Relaxed structures: CaMg2Sb2

In CaMg2Sb2, every Sb atom was replaced by N, As or Bi. Each began in the structure of CaMg2Sb2, and the atoms and the lattice relaxed within its symmetry.

CaMg2Sb2 (P-3m1), relaxed in PBE+D3(BJ) (GPAW):
{"group": "P-3m1", "cell": {"a": 4.61, "c": 7.422}, "sites": [["Ca", "1a", 0, 0, 0], ["Mg", "2d", "1/3", "2/3", 0.6309], ["Sb", "2d", "1/3", "2/3", 0.2418]]}

CaMg2Bi2 (P-3m1), relaxed in PBE+D3(BJ) (GPAW):
{"group": "P-3m1", "cell": {"a": 4.711, "c": 7.577}, "sites": [["Bi", "2d", "1/3", "2/3", 0.2377], ["Ca", "1a", 0, 0, 0], ["Mg", "2d", "1/3", "2/3", 0.628]]}

CaMg2Bi2 (P-3m1), held on the lattice of CaMg2Sb2, relaxed in PBE (VASP):
{"group": "P-3m1", "cell": {"a": 4.689, "c": 7.582}, "sites": [["Bi", "2d", "1/3", "2/3", 0.2372], ["Ca", "1a", 0, 0, 0], ["Mg", "2d", "1/3", "2/3", 0.6273]]}

CaMg2Bi2 (P-3m1), held on the lattice of CaMg2Sb2, relaxed in r2SCAN (VASP):
{"group": "P-3m1", "cell": {"a": 4.662, "c": 7.581}, "sites": [["Bi", "2d", "1/3", "2/3", 0.2395], ["Ca", "1a", 0, 0, 0], ["Mg", "2d", "1/3", "2/3", 0.6275]]}

CaMg2Bi2 (P-3m1), held on the lattice of CaMg2Sb2, relaxed in WC (SIESTA):
{"group": "P-3m1", "cell": {"a": 4.667, "c": 7.458}, "sites": [["Bi", "2d", "1/3", "2/3", 0.2321], ["Ca", "1a", 0, 0, 0], ["Mg", "2d", "1/3", "2/3", 0.6285]]}
